Tetragonal Mg2GeO4 from first principles

This crystal was modelled from Ca2GeO4 (I4/mmm) by replacing Ca by Mg.

VASP relaxed the cell in HSE06, with PBE PAW potentials (O, Mg, Ge_d), a 520 eV cutoff, Gaussian smearing of 0.02 eV, 25% exact exchange screened at 0.2 1/Å, and energies, forces and stresses corrected to twice the k-points along each axis by r2SCAN's change. That geometry also served for RPA@r2SCAN (VASP). A copy was also relaxed with r2SCAN (VASP).

Computing times, on virtual CPUs of a shared Intel Xeon server
Method | k-points | One run
HSE06 (VASP) | 3×3×3 | 3.3 min on 1 CPU
r2SCAN (VASP) | 7×7×7 | 91 s on 1 CPU
MS0 (VASP) | 7×7×7 | 79 s on 1 CPU
DD-RSH-CAM (VASP) | 4×4×4 | 4 min on 4 CPUs
RPA@r2SCAN (VASP) | n/a | 25 min on 8 CPUs
HSE06+BSE (VASP) | 7×7×7 | 13 min on 16 CPUs
One run is the wall time to compute the 7-atom cell from scratch, at fixed geometry with those k-points, plus any analysis of its bands, orbitals and charges, which differs between methods. One run of DD-RSH-CAM (VASP) leaves out the run for its permittivity. Semilocal runs correct the energies, forces and stresses of HSE06 (VASP) for a coarse k-mesh, and a single run's time leaves them out. The time of a method with +BSE in its name includes its semilocal bands and screening, but not the run whose gap it borrows. The RPA's time for a cell covers about twenty starts of its program, on the primitive cell and several k-meshes, which count as one run.

A machine-learned potential finds that this structure, once disturbed, distorts and gains at least 316 meV per atom. The RPA's numerical error is about 5 meV per atom in a crystal with a clear gap and 15 in one without, or at times three times that, so it doesn't resolve smaller differences. Optical values are for the mean permittivity over polarisations, from direct transitions, broadened by 0.1 eV or more, and lack excitons, local fields and phonons. They have a k-mesh of their own (16×16×16), which can leave them a few per cent off. For HSE06 they come from its own bands, often on a coarser mesh. The onset of absorption is not the band gap. In tests on known crystals, it was typically 23% too low in PBEsol and 8% too low in r2SCAN, but 9% too high with the hybrid HSE06. In tests on transparent crystals, the index at 589 nm was typically 11% too high in PBEsol and 6% too high in r2SCAN, and 3 or 4% off with the hybrid HSE06. The HSE06 k-mesh is coarse, which can put its gap about 0.1 eV off.

{"space_group": "I4/mmm (No. 139)", "abc_angstrom": [3.67, 3.67, 10.611], "angles": [90, 90, 90], "sites": [["O", "4c", 0, 0.5, 0], ["O", "4e", 0, 0, 0.1728], ["Mg", "4e", 0, 0, 0.3521], ["Ge", "2a", 0, 0, 0]]}

Property | HSE06 | r2SCAN | RPA@r2SCAN
Band gap (eV) | 4.36 | 3.39 | n/a
Formation energy (eV/atom) | −2.038 | −2.180 | −2.214
Volume per atom (Å³) | 10.21 | 10.26 | n/a
Onset of strong absorption (10 per μm), in eV | 6.44 | 5.49 | n/a
Reflectance at 589 nm (%) | 7.3 | 8.5 | n/a
Refractive index at 589 nm | 1.74 | 1.82 | n/a

In HSE06 the gap is indirect; the conduction edge is mainly O s and Mg s. The hybrid DD-RSH-CAM in the program VASP disagrees on the band gap, giving 5.92 eV. Excitons were added by the Bethe-Salpeter equation (HSE06+BSE, in VASP), on r2SCAN bands moved rigidly to the gap of HSE06. The equation's k-mesh and limited bands can put its refractive index 5% off, or 10% near the absorption edge. HSE06's gap is often 1 to 3 eV too narrow in a wide-gap crystal, and about 1 eV in a thin film, which puts the excitons too low by as much, and an index up to 15% too high. In HSE06+BSE, the mean refractive index at 589 nm is 1.89.

At 0 K, PBEsol in the program VASP finds it unstable, with imaginary vibration at the zone centre (down to 211i cm⁻¹).